Relaxed structures: Nb2W3C2N3

In Nb2W3C2N3, every Nb atom was replaced by Ti, V or Ru. Each began in the structure of Nb2W3C2N3, and the atoms and the lattice relaxed within its symmetry.

Nb2W3C2N3 (P-6m2), relaxed in PBEsol (our DFT code):
{"group": "P-6m2", "cell": {"a": 2.915, "c": 14.201}, "sites": [["C", "2i", "2/3", "1/3", 0.2918], ["N", "1f", "2/3", "1/3", 0.5], ["N", "2i", "2/3", "1/3", 0.0964], ["Nb", "2g", 0, 0, 0.3987], ["W", "1a", 0, 0, 0], ["W", "2g", 0, 0, 0.1982]]}

Nb2W3C2N3 (P-6m2), relaxed in LDA (VASP):
{"group": "P-6m2", "cell": {"a": 2.908, "c": 14.177}, "sites": [["C", "2i", "2/3", "1/3", 0.2909], ["N", "1f", "2/3", "1/3", 0.5], ["N", "2i", "2/3", "1/3", 0.0962], ["Nb", "2g", 0, 0, 0.3983], ["W", "1a", 0, 0, 0], ["W", "2g", 0, 0, 0.1974]]}

Nb2W3C2N3 (P-6m2), relaxed in SCAN (VASP):
{"group": "P-6m2", "cell": {"a": 2.922, "c": 14.273}, "sites": [["C", "2i", "2/3", "1/3", 0.291], ["N", "1f", "2/3", "1/3", 0.5], ["N", "2i", "2/3", "1/3", 0.0958], ["Nb", "2g", 0, 0, 0.3983], ["W", "1a", 0, 0, 0], ["W", "2g", 0, 0, 0.1983]]}

Nb2W3C2N3 (P-6m2), relaxed in OFR2 (VASP):
{"group": "P-6m2", "cell": {"a": 2.926, "c": 14.28}, "sites": [["C", "2i", "2/3", "1/3", 0.2917], ["N", "1f", "2/3", "1/3", 0.5], ["N", "2i", "2/3", "1/3", 0.0962], ["Nb", "2g", 0, 0, 0.3988], ["W", "1a", 0, 0, 0], ["W", "2g", 0, 0, 0.1983]]}

Nb2W3C2N3 (P-6m2), relaxed in HSE06 (our DFT code):
{"group": "P-6m2", "cell": {"a": 2.912, "c": 14.225}, "sites": [["C", "2i", "2/3", "1/3", 0.2911], ["N", "1f", "2/3", "1/3", 0.5], ["N", "2i", "2/3", "1/3", 0.096], ["Nb", "2g", 0, 0, 0.3987], ["W", "1a", 0, 0, 0], ["W", "2g", 0, 0, 0.1982]]}

Ti2W3C2N3 (P-6m2), relaxed in PBEsol (our DFT code):
{"group": "P-6m2", "cell": {"a": 2.884, "c": 13.935}, "sites": [["C", "2i", "2/3", "1/3", 0.2979], ["N", "1f", "2/3", "1/3", 0.5], ["N", "2i", "2/3", "1/3", 0.0986], ["Ti", "2g", 0, 0, 0.4047], ["W", "1a", 0, 0, 0], ["W", "2g", 0, 0, 0.2038]]}

Ti2W3C2N3 (P-6m2), relaxed in LDA (VASP):
{"group": "P-6m2", "cell": {"a": 2.871, "c": 13.873}, "sites": [["C", "2i", "2/3", "1/3", 0.2986], ["N", "1f", "2/3", "1/3", 0.5], ["N", "2i", "2/3", "1/3", 0.0989], ["Ti", "2g", 0, 0, 0.4049], ["W", "1a", 0, 0, 0], ["W", "2g", 0, 0, 0.204]]}

Ti2W3C2N3 (P-6m2), relaxed in SCAN (VASP):
{"group": "P-6m2", "cell": {"a": 2.896, "c": 13.997}, "sites": [["C", "2i", "2/3", "1/3", 0.2969], ["N", "1f", "2/3", "1/3", 0.5], ["N", "2i", "2/3", "1/3", 0.0978], ["Ti", "2g", 0, 0, 0.4044], ["W", "1a", 0, 0, 0], ["W", "2g", 0, 0, 0.2037]]}

Ti2W3C2N3 (P-6m2), relaxed in HSE06 (our DFT code):
{"group": "P-6m2", "cell": {"a": 2.886, "c": 13.929}, "sites": [["C", "2i", "2/3", "1/3", 0.2972], ["N", "1f", "2/3", "1/3", 0.5], ["N", "2i", "2/3", "1/3", 0.0982], ["Ti", "2g", 0, 0, 0.405], ["W", "1a", 0, 0, 0], ["W", "2g", 0, 0, 0.2037]]}

V2W3C2N3 (P-6m2), relaxed in PBEsol (our DFT code):
{"group": "P-6m2", "cell": {"a": 2.836, "c": 13.755}, "sites": [["C", "2i", "2/3", "1/3", 0.3066], ["N", "1f", "2/3", "1/3", 0.5], ["N", "2i", "2/3", "1/3", 0.1011], ["V", "2g", 0, 0, 0.4057], ["W", "1a", 0, 0, 0], ["W", "2g", 0, 0, 0.2078]]}

V2W3C2N3 (P-6m2), relaxed in LDA (VASP):
{"group": "P-6m2", "cell": {"a": 2.825, "c": 13.697}, "sites": [["C", "2i", "2/3", "1/3", 0.3072], ["N", "1f", "2/3", "1/3", 0.5], ["N", "2i", "2/3", "1/3", 0.1014], ["V", "2g", 0, 0, 0.406], ["W", "1a", 0, 0, 0], ["W", "2g", 0, 0, 0.2079]]}

V2W3C2N3 (P-6m2), relaxed in SCAN (VASP):
{"group": "P-6m2", "cell": {"a": 2.843, "c": 13.826}, "sites": [["C", "2i", "2/3", "1/3", 0.3062], ["N", "1f", "2/3", "1/3", 0.5], ["N", "2i", "2/3", "1/3", 0.1007], ["V", "2g", 0, 0, 0.4057], ["W", "1a", 0, 0, 0], ["W", "2g", 0, 0, 0.2084]]}

V2W3C2N3 (P-6m2), relaxed in OFR2 (VASP):
{"group": "P-6m2", "cell": {"a": 2.849, "c": 13.833}, "sites": [["C", "2i", "2/3", "1/3", 0.3065], ["N", "1f", "2/3", "1/3", 0.5], ["N", "2i", "2/3", "1/3", 0.101], ["V", "2g", 0, 0, 0.4058], ["W", "1a", 0, 0, 0], ["W", "2g", 0, 0, 0.208]]}

V2W3C2N3 (P-6m2), relaxed in HSE06 (our DFT code):
{"group": "P-6m2", "cell": {"a": 2.833, "c": 13.746}, "sites": [["C", "2i", "2/3", "1/3", 0.3062], ["N", "1f", "2/3", "1/3", 0.5], ["N", "2i", "2/3", "1/3", 0.1008], ["V", "2g", 0, 0, 0.4056], ["W", "1a", 0, 0, 0], ["W", "2g", 0, 0, 0.2081]]}

Ru2W3C2N3 (P-6m2), spin-polarized, unstable to distortion according to a learned potential, relaxed in PBEsol (our DFT code):
{"group": "P-6m2", "cell": {"a": 2.88, "c": 13.926}, "sites": [["C", "2i", "2/3", "1/3", 0.2987], ["N", "1f", "2/3", "1/3", 0.5], ["N", "2i", "2/3", "1/3", 0.0993], ["Ru", "2g", 0, 0, 0.4028], ["W", "1a", 0, 0, 0], ["W", "2g", 0, 0, 0.2049]]}

Ru2W3C2N3 (P-6m2), spin-polarized, unstable to distortion according to a learned potential, relaxed in LDA (VASP):
{"group": "P-6m2", "cell": {"a": 2.87, "c": 13.851}, "sites": [["C", "2i", "2/3", "1/3", 0.2997], ["N", "1f", "2/3", "1/3", 0.5], ["N", "2i", "2/3", "1/3", 0.0996], ["Ru", "2g", 0, 0, 0.4038], ["W", "1a", 0, 0, 0], ["W", "2g", 0, 0, 0.2049]]}

Ru2W3C2N3 (P-6m2), spin-polarized, unstable to distortion according to a learned potential, relaxed in SCAN (VASP):
{"group": "P-6m2", "cell": {"a": 2.885, "c": 14.037}, "sites": [["C", "2i", "2/3", "1/3", 0.2976], ["N", "1f", "2/3", "1/3", 0.5], ["N", "2i", "2/3", "1/3", 0.0987], ["Ru", "2g", 0, 0, 0.4003], ["W", "1a", 0, 0, 0], ["W", "2g", 0, 0, 0.2043]]}

Ru2W3C2N3 (P-6m2), spin-polarized, unstable to distortion according to a learned potential, relaxed in HSE06 (our DFT code) (doubtful):
{"group": "P-6m2", "cell": {"a": 2.873, "c": 14.037}, "sites": [["C", "2i", "2/3", "1/3", 0.2972], ["N", "1f", "2/3", "1/3", 0.5], ["N", "2i", "2/3", "1/3", 0.0986], ["Ru", "2g", 0, 0, 0.399], ["W", "1a", 0, 0, 0], ["W", "2g", 0, 0, 0.2029]]}

Ru2W3C2N3 (P-6m2), held on the lattice of Nb2W3C2N3, relaxed in r2SCAN (our DFT code):
{"group": "P-6m2", "cell": {"a": 2.929, "c": 14.293}, "sites": [["C", "2i", "2/3", "1/3", 0.2954], ["N", "1f", "2/3", "1/3", 0.5], ["N", "2i", "2/3", "1/3", 0.098], ["Ru", "2g", 0, 0, 0.3984], ["W", "1a", 0, 0, 0], ["W", "2g", 0, 0, 0.2044]]}

Ru2W3C2N3 (P-6m2), held on the lattice of Nb2W3C2N3, relaxed in PBEsol (our DFT code):
{"group": "P-6m2", "cell": {"a": 2.915, "c": 14.201}, "sites": [["C", "2i", "2/3", "1/3", 0.2966], ["N", "1f", "2/3", "1/3", 0.5], ["N", "2i", "2/3", "1/3", 0.0984], ["Ru", "2g", 0, 0, 0.3986], ["W", "1a", 0, 0, 0], ["W", "2g", 0, 0, 0.2042]]}

Ru2W3C2N3 (P-6m2), held on the lattice of Nb2W3C2N3, relaxed in LDA (VASP):
{"group": "P-6m2", "cell": {"a": 2.909, "c": 14.177}, "sites": [["C", "2i", "2/3", "1/3", 0.2971], ["N", "1f", "2/3", "1/3", 0.5], ["N", "2i", "2/3", "1/3", 0.0985], ["Ru", "2g", 0, 0, 0.3991], ["W", "1a", 0, 0, 0], ["W", "2g", 0, 0, 0.2042]]}

Ru2W3C2N3 (P-6m2), held on the lattice of Nb2W3C2N3, relaxed in SCAN (VASP):
{"group": "P-6m2", "cell": {"a": 2.922, "c": 14.273}, "sites": [["C", "2i", "2/3", "1/3", 0.2957], ["N", "1f", "2/3", "1/3", 0.5], ["N", "2i", "2/3", "1/3", 0.0978], ["Ru", "2g", 0, 0, 0.3969], ["W", "1a", 0, 0, 0], ["W", "2g", 0, 0, 0.2041]]}

Ru2W3C2N3 (P-6m2), held on the lattice of Nb2W3C2N3, relaxed in HSE06 (our DFT code):
{"group": "P-6m2", "cell": {"a": 2.912, "c": 14.225}, "sites": [["C", "2i", "2/3", "1/3", 0.2979], ["N", "1f", "2/3", "1/3", 0.5], ["N", "2i", "2/3", "1/3", 0.0985], ["Ru", "2g", 0, 0, 0.4068], ["W", "1a", 0, 0, 0], ["W", "2g", 0, 0, 0.2062]]}
